Computed properties of Al6As3PSb2 (C2)

This crystal was modelled from Al3As2Sb (I-4m2; itself made from AlAs by substitution) by replacing 25% of the As by P in an ordered pattern.

How was it computed?
We optimised the atoms and lattice with plane-wave PBEsol in VASP, keeping the symmetry. We then ran the hybrid PBE0 (VASP) on the result. For comparison we relaxed it with the machine-learned potential PET-OMat-S.

Computing times, on virtual CPUs of a shared Intel Xeon server
Method | k-points | One run
PBEsol (VASP) | 5×5×5 | 2.7 min on 1 CPU
PBE0 (VASP) | 3×3×3 | 2.6 min on 6 CPUs
PET-OMat-S | n/a | under 1 s on 1 CPU
One run is the wall time to compute the 12-atom cell from scratch, at fixed geometry with those k-points, plus any analysis of its bands, orbitals and charges, which differs between methods.

The PBE0 k-mesh misses a band edge, which was reached by a step of 0.08 eV along the PBEsol bands. The formation energy's elemental references include orthorhombic P.

Where are the atoms?
data_Al6As3PSb2
_symmetry_space_group_name_H-M 'C2'
_symmetry_Int_Tables_number 5
_cell_length_a 5.808
_cell_length_b 17.403
_cell_length_c 5.808
_cell_angle_alpha 90
_cell_angle_beta 90.02
_cell_angle_gamma 90
loop_
_atom_site_label
_atom_site_fract_x
_atom_site_fract_y
_atom_site_fract_z
Al1 0.2557 0.5944 0.2431
Al2 0.2456 0.248 0.2445
Al3 0.2499 0.4076 0.7468
P1 0 0.1717 0
As1 0 0.6711 0.5
As2 0 0.8282 0
As3 0 0.327 0.5
Sb1 0 0.5004 0
Sb2 0 0.0016 0.5

What does the calculation predict?
Band gap (eV): PBEsol gives 0.97, PBE0 gives 2.36
Formation energy (eV/atom): PBEsol gives −0.314, PET-OMat-S gives −0.359
Volume per atom (Å³): PBEsol gives 24.46, PET-OMat-S gives 25.14
Bulk modulus (GPa): PBEsol gives 67, PET-OMat-S gives 62

In PBEsol the gap is indirect; the valence edge is mainly Sb p and As p; the conduction edge is mainly Al p and As s.

What is known of its stability?
At 0 K, PBEsol finds no imaginary vibration at the zone centre.